Relaxed structures: C13H10N4O5

Hydrostatic pressure was applied to C13H10N4O5. The atoms and the lattice relaxed at each pressure.

C13H10N4O5 (C2), relaxed in r2SCAN+D3(BJ):
{"group": "C2", "cell": {"a": 20.421, "b": 4.721, "c": 6.635, "beta": 107.79}, "sites": [["C", "2a", 0, 0.9097, 0], ["C", "4c", 0.0834, 0.7669, 0.7104], ["C", "4c", 0.0973, 0.9841, 0.8598], ["C", "4c", 0.1304, 0.7192, 0.601], ["C", "4c", 0.1589, 0.1362, 0.9007], ["C", "4c", 0.1913, 0.8695, 0.6367], ["C", "4c", 0.2052, 0.0786, 0.7908], ["H", "4c", 0.0369, 0.643, 0.675], ["H", "4c", 0.0523, 0.2778, 0.0045], ["H", "4c", 0.1694, 0.3012, 0.0191], ["H", "4c", 0.2264, 0.8229, 0.5482], ["H", "4c", 0.2475, 0.6989, 0.1752], ["N", "4c", 0.0504, 0.0709, 0.961], ["N", "4c", 0.114, 0.5026, 0.4362], ["O", "2a", 0, 0.6485, 0], ["O", "4c", 0.0641, 0.3505, 0.4184], ["O", "4c", 0.1513, 0.4846, 0.3219]]}

C13H10N4O5 (C2), relaxed in rVV10:
{"group": "C2", "cell": {"a": 20.474, "b": 4.711, "c": 6.696, "beta": 107.88}, "sites": [["C", "2a", 0, 0.908, 0], ["C", "4c", 0.0836, 0.7666, 0.7094], ["C", "4c", 0.0978, 0.9838, 0.86], ["C", "4c", 0.1307, 0.7196, 0.5997], ["C", "4c", 0.1598, 0.1365, 0.9021], ["C", "4c", 0.1919, 0.8712, 0.6366], ["C", "4c", 0.2062, 0.0799, 0.7918], ["H", "4c", 0.0368, 0.6421, 0.6735], ["H", "4c", 0.0527, 0.2798, 0.0053], ["H", "4c", 0.1706, 0.3008, 0.0219], ["H", "4c", 0.2271, 0.8257, 0.5481], ["H", "4c", 0.2462, 0.7007, 0.1736], ["N", "4c", 0.0508, 0.0705, 0.9616], ["N", "4c", 0.1141, 0.5021, 0.4342], ["O", "2a", 0, 0.6431, 0], ["O", "4c", 0.0637, 0.3457, 0.4161], ["O", "4c", 0.1515, 0.4857, 0.318]]}

C13H10N4O5 (C2), relaxed in r2SCAN+D3(BJ)-ATM:
{"group": "C2", "cell": {"a": 20.498, "b": 4.736, "c": 6.649, "beta": 107.57}, "sites": [["C", "2a", 0, 0.9098, 0], ["C", "4c", 0.0834, 0.7677, 0.7107], ["C", "4c", 0.0971, 0.9841, 0.8597], ["C", "4c", 0.1304, 0.7197, 0.6019], ["C", "4c", 0.1585, 0.1353, 0.9008], ["C", "4c", 0.1911, 0.869, 0.6379], ["C", "4c", 0.2048, 0.0774, 0.7914], ["H", "4c", 0.037, 0.6446, 0.6753], ["H", "4c", 0.052, 0.2769, 0.0041], ["H", "4c", 0.1688, 0.2998, 0.0189], ["H", "4c", 0.2262, 0.8222, 0.5498], ["H", "4c", 0.2481, 0.6971, 0.1745], ["N", "4c", 0.0502, 0.0707, 0.9607], ["N", "4c", 0.1142, 0.5037, 0.4374], ["O", "2a", 0, 0.6494, 0], ["O", "4c", 0.0643, 0.3531, 0.4192], ["O", "4c", 0.1516, 0.4853, 0.3241]]}

C13H10N4O5 (C2), at 0.5 GPa, relaxed in r2SCAN+D3(BJ):
{"group": "C2", "cell": {"a": 20.206, "b": 4.7, "c": 6.583, "beta": 108.81}, "sites": [["C", "2a", 0, 0.908, 0], ["C", "4c", 0.0837, 0.764, 0.7111], ["C", "4c", 0.0981, 0.9836, 0.8612], ["C", "4c", 0.1306, 0.7183, 0.6001], ["C", "4c", 0.1601, 0.1392, 0.9016], ["C", "4c", 0.1918, 0.8722, 0.635], ["C", "4c", 0.2063, 0.0832, 0.7903], ["H", "4c", 0.037, 0.6367, 0.6764], ["H", "4c", 0.0531, 0.2773, 0.0074], ["H", "4c", 0.1709, 0.3061, 0.0205], ["H", "4c", 0.2268, 0.8266, 0.5452], ["H", "4c", 0.246, 0.7065, 0.1759], ["N", "4c", 0.0512, 0.0696, 0.9633], ["N", "4c", 0.1136, 0.4994, 0.4346], ["O", "2a", 0, 0.6455, 0], ["O", "4c", 0.0635, 0.3444, 0.4173], ["O", "4c", 0.1506, 0.4822, 0.3188]]}

C13H10N4O5 (C2), at 0.5 GPa, relaxed in rVV10:
{"group": "C2", "cell": {"a": 20.255, "b": 4.69, "c": 6.651, "beta": 108.75}, "sites": [["C", "2a", 0, 0.9066, 0], ["C", "4c", 0.0839, 0.7638, 0.7098], ["C", "4c", 0.0986, 0.9834, 0.8608], ["C", "4c", 0.1308, 0.7186, 0.5983], ["C", "4c", 0.161, 0.1393, 0.9021], ["C", "4c", 0.1924, 0.8735, 0.6341], ["C", "4c", 0.2072, 0.0841, 0.7903], ["H", "4c", 0.0368, 0.6362, 0.6748], ["H", "4c", 0.0536, 0.2796, 0.0077], ["H", "4c", 0.1722, 0.3055, 0.0221], ["H", "4c", 0.2275, 0.8288, 0.5444], ["H", "4c", 0.2448, 0.7076, 0.1755], ["N", "4c", 0.0515, 0.0695, 0.9634], ["N", "4c", 0.1136, 0.499, 0.4323], ["O", "2a", 0, 0.6405, 0], ["O", "4c", 0.0632, 0.3393, 0.4156], ["O", "4c", 0.1506, 0.484, 0.314]]}

C13H10N4O5 (C2), at 0.5 GPa, relaxed in r2SCAN+D3(BJ)-ATM:
{"group": "C2", "cell": {"a": 20.258, "b": 4.71, "c": 6.598, "beta": 108.58}, "sites": [["C", "2a", 0, 0.9077, 0], ["C", "4c", 0.0837, 0.7646, 0.7111], ["C", "4c", 0.0979, 0.9833, 0.8609], ["C", "4c", 0.1305, 0.7188, 0.6004], ["C", "4c", 0.1598, 0.1383, 0.9013], ["C", "4c", 0.1916, 0.8719, 0.6354], ["C", "4c", 0.206, 0.0822, 0.7903], ["H", "4c", 0.037, 0.6379, 0.6763], ["H", "4c", 0.0529, 0.2765, 0.0069], ["H", "4c", 0.1705, 0.3046, 0.02], ["H", "4c", 0.2266, 0.8264, 0.5457], ["H", "4c", 0.2465, 0.7049, 0.1759], ["N", "4c", 0.051, 0.0692, 0.9629], ["N", "4c", 0.1137, 0.5005, 0.435], ["O", "2a", 0, 0.6459, 0], ["O", "4c", 0.0637, 0.3463, 0.4178], ["O", "4c", 0.1508, 0.4837, 0.3196]]}

C13H10N4O5 (C2), at 1 GPa, relaxed in r2SCAN+D3(BJ):
{"group": "C2", "cell": {"a": 19.928, "b": 4.679, "c": 6.545, "beta": 108.75}, "sites": [["C", "2a", 0, 0.0939, 0], ["C", "4c", 0.084, 0.2386, 0.4568], ["C", "4c", 0.0987, 0.0171, 0.3356], ["C", "4c", 0.1307, 0.2823, 0.6629], ["C", "4c", 0.1611, 0.8585, 0.4206], ["C", "4c", 0.1922, 0.1253, 0.752], ["C", "4c", 0.2072, 0.913, 0.6257], ["H", "4c", 0.0371, 0.3687, 0.3969], ["H", "4c", 0.0538, 0.7232, 0.0982], ["H", "4c", 0.1722, 0.6903, 0.3235], ["H", "4c", 0.227, 0.1698, 0.9127], ["H", "4c", 0.2449, 0.2873, 0.3121], ["N", "4c", 0.0518, 0.9318, 0.1386], ["N", "4c", 0.1133, 0.5028, 0.7942], ["O", "2a", 0, 0.3575, 0], ["O", "4c", 0.0631, 0.6608, 0.7101], ["O", "4c", 0.15, 0.5187, 0.985]]}

C13H10N4O5 (C2), at 1 GPa, relaxed in rVV10:
{"group": "C2", "cell": {"a": 20.03, "b": 4.671, "c": 6.617, "beta": 109.12}, "sites": [["C", "2a", 0, 0.0954, 0], ["C", "4c", 0.0841, 0.2388, 0.4583], ["C", "4c", 0.0992, 0.0175, 0.337], ["C", "4c", 0.1308, 0.282, 0.665], ["C", "4c", 0.1619, 0.8583, 0.4223], ["C", "4c", 0.1926, 0.1237, 0.7543], ["C", "4c", 0.208, 0.9117, 0.628], ["H", "4c", 0.0369, 0.3696, 0.3979], ["H", "4c", 0.0543, 0.7213, 0.0988], ["H", "4c", 0.1734, 0.6907, 0.3249], ["H", "4c", 0.2275, 0.167, 0.9154], ["H", "4c", 0.2438, 0.2856, 0.3091], ["N", "4c", 0.0522, 0.9322, 0.1393], ["N", "4c", 0.1132, 0.5034, 0.7961], ["O", "2a", 0, 0.3626, 0], ["O", "4c", 0.0626, 0.6654, 0.7108], ["O", "4c", 0.15, 0.5179, 0.9892]]}

C13H10N4O5 (C2), at 1 GPa, relaxed in r2SCAN+D3(BJ)-ATM:
{"group": "C2", "cell": {"a": 20.019, "b": 4.687, "c": 6.559, "beta": 108.91}, "sites": [["C", "2a", 0, 0.0938, 0], ["C", "4c", 0.0839, 0.2379, 0.4567], ["C", "4c", 0.0986, 0.0172, 0.3356], ["C", "4c", 0.1306, 0.282, 0.6626], ["C", "4c", 0.1608, 0.8593, 0.4204], ["C", "4c", 0.192, 0.1257, 0.7513], ["C", "4c", 0.2069, 0.914, 0.6251], ["H", "4c", 0.0371, 0.3674, 0.397], ["H", "4c", 0.0536, 0.7236, 0.0985], ["H", "4c", 0.1718, 0.6915, 0.3233], ["H", "4c", 0.2268, 0.1703, 0.9119], ["H", "4c", 0.2453, 0.2888, 0.3127], ["N", "4c", 0.0516, 0.9319, 0.1387], ["N", "4c", 0.1133, 0.502, 0.7939], ["O", "2a", 0, 0.357, 0], ["O", "4c", 0.0632, 0.6591, 0.7098], ["O", "4c", 0.1501, 0.5179, 0.9844]]}

C13H10N4O5 (C2), at 1.5 GPa, relaxed in r2SCAN+D3(BJ):
{"group": "C2", "cell": {"a": 19.657, "b": 4.661, "c": 6.515, "beta": 108.37}, "sites": [["C", "2a", 0, 0.0957, 0], ["C", "4c", 0.0843, 0.2408, 0.457], ["C", "4c", 0.0993, 0.0178, 0.336], ["C", "4c", 0.1308, 0.2827, 0.6642], ["C", "4c", 0.1619, 0.8565, 0.422], ["C", "4c", 0.1925, 0.123, 0.7545], ["C", "4c", 0.2079, 0.9095, 0.6281], ["H", "4c", 0.0372, 0.3736, 0.3963], ["H", "4c", 0.0544, 0.7239, 0.0975], ["H", "4c", 0.1732, 0.6871, 0.3249], ["H", "4c", 0.2271, 0.1663, 0.9162], ["H", "4c", 0.244, 0.2816, 0.3089], ["N", "4c", 0.0524, 0.9332, 0.1381], ["N", "4c", 0.1131, 0.5049, 0.7952], ["O", "2a", 0, 0.3603, 0], ["O", "4c", 0.0628, 0.6649, 0.7105], ["O", "4c", 0.1496, 0.5201, 0.9867]]}

C13H10N4O5 (C2), at 1.5 GPa, relaxed in rVV10:
{"group": "C2", "cell": {"a": 19.781, "b": 4.652, "c": 6.591, "beta": 108.84}, "sites": [["C", "2a", 0, 0.0968, 0], ["C", "4c", 0.0843, 0.241, 0.4586], ["C", "4c", 0.0997, 0.018, 0.3376], ["C", "4c", 0.1308, 0.2825, 0.6665], ["C", "4c", 0.1627, 0.8564, 0.4242], ["C", "4c", 0.1928, 0.1216, 0.7571], ["C", "4c", 0.2086, 0.9084, 0.6309], ["H", "4c", 0.037, 0.3741, 0.3973], ["H", "4c", 0.0548, 0.7214, 0.0985], ["H", "4c", 0.1744, 0.6875, 0.3269], ["H", "4c", 0.2275, 0.1641, 0.9191], ["H", "4c", 0.243, 0.2801, 0.3054], ["N", "4c", 0.0527, 0.9332, 0.1391], ["N", "4c", 0.1129, 0.5055, 0.797], ["O", "2a", 0, 0.3651, 0], ["O", "4c", 0.0622, 0.6698, 0.7108], ["O", "4c", 0.1495, 0.5193, 0.9909]]}

C13H10N4O5 (C2), at 1.5 GPa, relaxed in r2SCAN+D3(BJ)-ATM:
{"group": "C2", "cell": {"a": 19.749, "b": 4.667, "c": 6.527, "beta": 108.54}, "sites": [["C", "2a", 0, 0.0954, 0], ["C", "4c", 0.0842, 0.2401, 0.457], ["C", "4c", 0.0991, 0.0178, 0.336], ["C", "4c", 0.1307, 0.2825, 0.664], ["C", "4c", 0.1616, 0.8573, 0.4219], ["C", "4c", 0.1923, 0.1236, 0.754], ["C", "4c", 0.2076, 0.9106, 0.6277], ["H", "4c", 0.0372, 0.3721, 0.3965], ["H", "4c", 0.0542, 0.7239, 0.0979], ["H", "4c", 0.1728, 0.6882, 0.3248], ["H", "4c", 0.227, 0.1672, 0.9155], ["H", "4c", 0.2444, 0.2833, 0.3094], ["N", "4c", 0.0522, 0.933, 0.1383], ["N", "4c", 0.1131, 0.5042, 0.795], ["O", "2a", 0, 0.3597, 0], ["O", "4c", 0.0628, 0.6634, 0.7102], ["O", "4c", 0.1497, 0.5194, 0.9862]]}

C13H10N4O5 (C2), at 2 GPa, relaxed in r2SCAN+D3(BJ):
{"group": "C2", "cell": {"a": 19.477, "b": 4.636, "c": 6.498, "beta": 108.31}, "sites": [["C", "2a", 0, 0.0965, 0], ["C", "4c", 0.0844, 0.2425, 0.4578], ["C", "4c", 0.0997, 0.0182, 0.337], ["C", "4c", 0.1308, 0.2832, 0.6663], ["C", "4c", 0.1626, 0.855, 0.4245], ["C", "4c", 0.1927, 0.1216, 0.758], ["C", "4c", 0.2085, 0.9071, 0.6316], ["H", "4c", 0.0372, 0.3769, 0.3961], ["H", "4c", 0.0547, 0.7228, 0.0981], ["H", "4c", 0.1742, 0.6847, 0.3275], ["H", "4c", 0.2272, 0.1645, 0.9206], ["H", "4c", 0.2431, 0.2778, 0.3045], ["N", "4c", 0.0528, 0.9336, 0.1383], ["N", "4c", 0.1127, 0.5066, 0.7968], ["O", "2a", 0, 0.3627, 0], ["O", "4c", 0.0624, 0.6688, 0.7109], ["O", "4c", 0.1491, 0.521, 0.9892]]}

C13H10N4O5 (C2), at 2 GPa, relaxed in rVV10:
{"group": "C2", "cell": {"a": 19.575, "b": 4.636, "c": 6.565, "beta": 108.58}, "sites": [["C", "2a", 0, 0.0973, 0], ["C", "4c", 0.0845, 0.2426, 0.459], ["C", "4c", 0.1, 0.018, 0.3382], ["C", "4c", 0.1309, 0.2831, 0.6676], ["C", "4c", 0.1633, 0.8547, 0.4256], ["C", "4c", 0.193, 0.1202, 0.7592], ["C", "4c", 0.2092, 0.9059, 0.6331], ["H", "4c", 0.0371, 0.3777, 0.3968], ["H", "4c", 0.0552, 0.7208, 0.0987], ["H", "4c", 0.1752, 0.6847, 0.3285], ["H", "4c", 0.2277, 0.1624, 0.9219], ["H", "4c", 0.2423, 0.2762, 0.3026], ["N", "4c", 0.0531, 0.9335, 0.1391], ["N", "4c", 0.1128, 0.5075, 0.7978], ["O", "2a", 0, 0.3666, 0], ["O", "4c", 0.062, 0.6734, 0.711], ["O", "4c", 0.1493, 0.5213, 0.9922]]}

C13H10N4O5 (C2), at 2 GPa, relaxed in r2SCAN+D3(BJ)-ATM:
{"group": "C2", "cell": {"a": 19.542, "b": 4.647, "c": 6.507, "beta": 108.37}, "sites": [["C", "2a", 0, 0.0968, 0], ["C", "4c", 0.0843, 0.242, 0.4574], ["C", "4c", 0.0996, 0.0183, 0.3366], ["C", "4c", 0.1307, 0.283, 0.6656], ["C", "4c", 0.1623, 0.8556, 0.4238], ["C", "4c", 0.1925, 0.1216, 0.757], ["C", "4c", 0.2082, 0.9078, 0.6307], ["H", "4c", 0.0372, 0.376, 0.3959], ["H", "4c", 0.0547, 0.7239, 0.0976], ["H", "4c", 0.1739, 0.6858, 0.3268], ["H", "4c", 0.2269, 0.1642, 0.9195], ["H", "4c", 0.2436, 0.2787, 0.3056], ["N", "4c", 0.0527, 0.934, 0.1381], ["N", "4c", 0.1127, 0.5059, 0.7962], ["O", "2a", 0, 0.3622, 0], ["O", "4c", 0.0624, 0.6671, 0.7104], ["O", "4c", 0.1492, 0.5205, 0.9881]]}
